Li2LuAlO4 (I-42m)

This crystal was built from Li2LaAlO4 (I-42m) by replacing La by Lu.

How was it computed?
The geometry is from r2SCAN (VASP, 520 eV cutoff) under symmetry constraints. Single-point runs followed with the hybrid HSE06 (VASP). Values from PBEsol (VASP) and the machine-learned potential PET-OMAD-S follow a separate relaxation.

Computing times, on virtual CPUs of a shared Intel Xeon server
Method | k-points | One run
r2SCAN (VASP) | 7×7×7 | 3.4 min on 1 CPU
PBEsol (VASP) | 7×7×7 | 57 s on 1 CPU
mBJ (VASP) | 7×7×7 | 2.7 min on 1 CPU
TASK (VASP) | 7×7×7 | 2.7 min on 1 CPU
HSE03 (VASP) | 4×4×4 | 5.5 min on 16 CPUs
HSE06 (VASP) | 4×4×4 | 3.9 min on 16 CPUs
PET-OMAD-S | n/a | under 1 s on 1 CPU
One run is the wall time to compute the 8-atom cell from scratch, at fixed geometry with those k-points, plus any analysis of its bands, orbitals and charges, which differs between methods.

What does the calculation predict?
Property | Method and value
Band gap (eV) | r2SCAN gives 5.58, HSE06 gives 6.54, PBEsol gives 4.64
Formation energy (eV/atom) | r2SCAN gives −3.039, PBEsol gives −2.821
Volume per atom (Å³) | r2SCAN gives 10.04, PBEsol gives 10.02, PET-OMAD-S gives 10.63
Mean static permittivity | PBEsol gives 11.2
Bulk modulus (GPa) | PBEsol gives 104, PET-OMAD-S gives 86
Harmonic-mean electron mass (m_e) | r2SCAN gives 0.432, PBEsol gives 0.415

In r2SCAN the gap is indirect; the valence edge is mainly O p; the conduction edge is mainly Lu s and O s.

What is known of its stability?
At 0 K, PBEsol finds it unstable, with imaginary vibration at the zone centre (down to 45i cm⁻¹).

Where are the atoms?
The crystal is tetragonal (I-42m). Its primitive cell in POSCAR format:
Li2LuAlO4
1.0
-2.4905 2.4905 3.2382
2.4905 -2.4905 3.2382
2.4905 2.4905 -3.2382
Li O Al Lu
2 4 1 1
Direct
0.75 0.25 0.5
0.25 0.75 0.5
0.5727 0.5727 0.4295
0.4273 0.8568 0
0.1432 0.1432 0.5705
0.8568 0.4273 0
0.5 0.5 0
0 0 0

Li has 4 O at 1.91 Å; Lu has 4 O at 2.21 Å; Al has 4 O at 1.77 Å.